Relaxed structures: Ti4PdPt3Sn4

Shear strain was applied to Ti4PdPt3Sn4 between [110] and [001]. The strain is the decrease of the right angle between them, in hundredths of a radian. Only the atoms relaxed in the strained cells.

Ti4PdPt3Sn4 (P-43m), relaxed in r2SCAN (VASP):
{"group": "P-43m", "cell": {"a": 6.189}, "sites": [["Pd", "1b", 0.5, 0.5, 0.5], ["Pt", "3d", 0, 0, 0.5], ["Sn", "4e", 0.2526, 0.2526, 0.7474], ["Ti", "4e", 0.2477, 0.2477, 0.2477]]}

Ti4PdPt3Sn4 (P-43m), +2.25% shear strain between [110] and [001], relaxed in r2SCAN (VASP):
{"group": "Cm", "cell": {"a": 8.753, "b": 8.753, "c": 6.19, "beta": 91.29}, "sites": [["Pd", "2a", 0.2511, 0, 0.25], ["Pt", "2a", 0.2508, 0.5, 0.25], ["Pt", "4b", 0.0008, 0.25, 0.75], ["Sn", "2a", 0.0008, 0, 0.0027], ["Sn", "2a", 0.4956, 0, 0.0023], ["Sn", "4b", 0.248, 0.2474, 0.4973], ["Ti", "2a", 0.0033, 0.5, 0.5022], ["Ti", "2a", 0.4987, 0.5, 0.5025], ["Ti", "4b", 0.2511, 0.2522, 0.9978]]}

Ti4PdPt3Sn4 (P-43m), +2.25% shear strain between [110] and [001], relaxed in PBEsol (VASP):
{"group": "Cm", "cell": {"a": 8.696, "b": 8.696, "c": 6.149, "beta": 91.29}, "sites": [["Pd", "2a", 0.251, 0, 0.25], ["Pt", "2a", 0.2508, 0.5, 0.25], ["Pt", "4b", 0.0008, 0.25, 0.75], ["Sn", "2a", 0.0008, 0, 0.0028], ["Sn", "2a", 0.4954, 0, 0.0024], ["Sn", "4b", 0.2479, 0.2473, 0.4972], ["Ti", "2a", 0.0032, 0.5, 0.5021], ["Ti", "2a", 0.499, 0.5, 0.5023], ["Ti", "4b", 0.2512, 0.2521, 0.998]]}

Ti4PdPt3Sn4 (P-43m), +4.5% shear strain between [110] and [001], relaxed in r2SCAN (VASP):
{"group": "Cm", "cell": {"a": 8.755, "b": 8.753, "c": 6.191, "beta": 92.58}, "sites": [["Pd", "2a", 0.2521, 0, 0.25], ["Pt", "2a", 0.2515, 0.5, 0.2499], ["Pt", "4b", 0.0015, 0.25, 0.7499], ["Sn", "2a", 0.4938, 0, 0.0019], ["Sn", "2a", 0.499, 0.5, 0.0027], ["Sn", "4b", 0.246, 0.2474, 0.4971], ["Ti", "2a", 0.0042, 0.5, 0.5025], ["Ti", "2a", 0.4998, 0.5, 0.5029], ["Ti", "4b", 0.2523, 0.2522, 0.9981]]}

Ti4PdPt3Sn4 (P-43m), +4.5% shear strain between [110] and [001], relaxed in PBEsol (VASP):
{"group": "Cm", "cell": {"a": 8.698, "b": 8.696, "c": 6.15, "beta": 92.58}, "sites": [["Pd", "2a", 0.2521, 0, 0.2499], ["Pt", "2a", 0.2515, 0.5, 0.2499], ["Pt", "4b", 0.0016, 0.25, 0.7499], ["Sn", "2a", 0.4935, 0, 0.002], ["Sn", "2a", 0.4989, 0.5, 0.0028], ["Sn", "4b", 0.2458, 0.2473, 0.497], ["Ti", "2a", 0.0001, 0, 0.5027], ["Ti", "2a", 0.0043, 0.5, 0.5023], ["Ti", "4b", 0.2524, 0.2521, 0.9983]]}

Ti4PdPt3Sn4 (P-43m), +6.75% shear strain between [110] and [001], relaxed in r2SCAN (VASP):
{"group": "Cm", "cell": {"a": 8.758, "b": 8.753, "c": 6.193, "beta": 93.87}, "sites": [["Pd", "2a", 0.2532, 0, 0.2499], ["Pt", "2a", 0.2523, 0.5, 0.2498], ["Pt", "4b", 0.0023, 0.25, 0.7498], ["Sn", "2a", 0.492, 0, 0.0013], ["Sn", "2a", 0.4972, 0.5, 0.0025], ["Sn", "4b", 0.2439, 0.2475, 0.4966], ["Ti", "2a", 0.0009, 0, 0.5035], ["Ti", "2a", 0.0053, 0.5, 0.5029], ["Ti", "4b", 0.2534, 0.2522, 0.9986]]}

Ti4PdPt3Sn4 (P-43m), +6.75% shear strain between [110] and [001], relaxed in PBEsol (VASP):
{"group": "Cm", "cell": {"a": 8.701, "b": 8.696, "c": 6.152, "beta": 93.87}, "sites": [["Pd", "2a", 0.2532, 0, 0.2499], ["Pt", "2a", 0.2523, 0.5, 0.2498], ["Pt", "4b", 0.0023, 0.25, 0.7499], ["Sn", "2a", 0.4915, 0, 0.0014], ["Sn", "2a", 0.4971, 0.5, 0.0027], ["Sn", "4b", 0.2437, 0.2473, 0.4966], ["Ti", "2a", 0.0012, 0, 0.5033], ["Ti", "2a", 0.0054, 0.5, 0.5026], ["Ti", "4b", 0.2537, 0.2521, 0.9987]]}
